Relaxed structures: SnSSe

Biaxial strain was applied to SnSSe in the (0001) plane. Positive strain is tensile. Indices refer to the conventional cell of the ordered crystal (P3m1). The atoms and the rest of the lattice relaxed, so that the only stress is the imposed one.

SnSSe (P3m1), relaxed in PBE+D3(BJ) (GPAW):
{"group": "P3m1", "cell": {"a": 3.746, "c": 23.731}, "sites": [["S", "1b", "1/3", "2/3", 0.873], ["S", "1c", "2/3", "1/3", 0.5042], ["S", "1c", "2/3", "1/3", 0.7551], ["S", "1c", "2/3", "1/3", 0.9952], ["Se", "1a", 0, 0, 0.1159], ["Se", "1a", 0, 0, 0.6257], ["Se", "1b", "1/3", "2/3", 0.3746], ["Se", "1c", "2/3", "1/3", 0.2525], ["Sn", "1a", 0, 0, 0.4426], ["Sn", "1a", 0, 0, 0.9338], ["Sn", "1b", "1/3", "2/3", 0.1839], ["Sn", "1b", "1/3", "2/3", 0.6935]]}

SnSSe (P3m1), -1.6% biaxial strain in the (0001) plane, relaxed in PBE+D3(BJ) (GPAW):
{"group": "P3m1", "cell": {"a": 3.686, "c": 24.031}, "sites": [["S", "1b", "1/3", "2/3", 0.8731], ["S", "1c", "2/3", "1/3", 0.5042], ["S", "1c", "2/3", "1/3", 0.7549], ["S", "1c", "2/3", "1/3", 0.9955], ["Se", "1a", 0, 0, 0.116], ["Se", "1a", 0, 0, 0.6255], ["Se", "1b", "1/3", "2/3", 0.3745], ["Se", "1c", "2/3", "1/3", 0.2524], ["Sn", "1a", 0, 0, 0.4425], ["Sn", "1a", 0, 0, 0.934], ["Sn", "1b", "1/3", "2/3", 0.184], ["Sn", "1b", "1/3", "2/3", 0.6933]]}

SnSSe (P3m1), -0.8% biaxial strain in the (0001) plane, relaxed in PBE+D3(BJ) (GPAW):
{"group": "P3m1", "cell": {"a": 3.716, "c": 23.882}, "sites": [["S", "1b", "1/3", "2/3", 0.873], ["S", "1c", "2/3", "1/3", 0.5043], ["S", "1c", "2/3", "1/3", 0.755], ["S", "1c", "2/3", "1/3", 0.9953], ["Se", "1a", 0, 0, 0.1159], ["Se", "1a", 0, 0, 0.6256], ["Se", "1b", "1/3", "2/3", 0.3746], ["Se", "1c", "2/3", "1/3", 0.2524], ["Sn", "1a", 0, 0, 0.4426], ["Sn", "1a", 0, 0, 0.9339], ["Sn", "1b", "1/3", "2/3", 0.1839], ["Sn", "1b", "1/3", "2/3", 0.6934]]}

SnSSe (P3m1), +0.8% biaxial strain in the (0001) plane, relaxed in PBE+D3(BJ) (GPAW):
{"group": "P3m1", "cell": {"a": 3.776, "c": 23.571}, "sites": [["S", "1b", "1/3", "2/3", 0.873], ["S", "1c", "2/3", "1/3", 0.5042], ["S", "1c", "2/3", "1/3", 0.7551], ["S", "1c", "2/3", "1/3", 0.9951], ["Se", "1a", 0, 0, 0.1159], ["Se", "1a", 0, 0, 0.6258], ["Se", "1b", "1/3", "2/3", 0.3746], ["Se", "1c", "2/3", "1/3", 0.2525], ["Sn", "1a", 0, 0, 0.4425], ["Sn", "1a", 0, 0, 0.9337], ["Sn", "1b", "1/3", "2/3", 0.1839], ["Sn", "1b", "1/3", "2/3", 0.6936]]}

SnSSe (P3m1), +1.6% biaxial strain in the (0001) plane, relaxed in PBE+D3(BJ) (GPAW):
{"group": "P3m1", "cell": {"a": 3.806, "c": 23.4}, "sites": [["S", "1b", "1/3", "2/3", 0.873], ["S", "1c", "2/3", "1/3", 0.5043], ["S", "1c", "2/3", "1/3", 0.7553], ["S", "1c", "2/3", "1/3", 0.995], ["Se", "1a", 0, 0, 0.1158], ["Se", "1a", 0, 0, 0.6258], ["Se", "1b", "1/3", "2/3", 0.3745], ["Se", "1c", "2/3", "1/3", 0.2526], ["Sn", "1a", 0, 0, 0.4425], ["Sn", "1a", 0, 0, 0.9336], ["Sn", "1b", "1/3", "2/3", 0.1839], ["Sn", "1b", "1/3", "2/3", 0.6937]]}

SnSSe (P3m1), +1.6% biaxial strain in the (0001) plane, other dimensions held, relaxed in PBE+D3(BJ) (GPAW):
{"group": "P3m1", "cell": {"a": 3.806, "c": 23.722}, "sites": [["S", "1b", "1/3", "2/3", 0.8739], ["S", "1c", "2/3", "1/3", 0.5034], ["S", "1c", "2/3", "1/3", 0.7544], ["S", "1c", "2/3", "1/3", 0.9945], ["Se", "1a", 0, 0, 0.1166], ["Se", "1a", 0, 0, 0.6265], ["Se", "1b", "1/3", "2/3", 0.3752], ["Se", "1c", "2/3", "1/3", 0.2517], ["Sn", "1a", 0, 0, 0.4424], ["Sn", "1a", 0, 0, 0.9339], ["Sn", "1b", "1/3", "2/3", 0.1839], ["Sn", "1b", "1/3", "2/3", 0.6936]]}
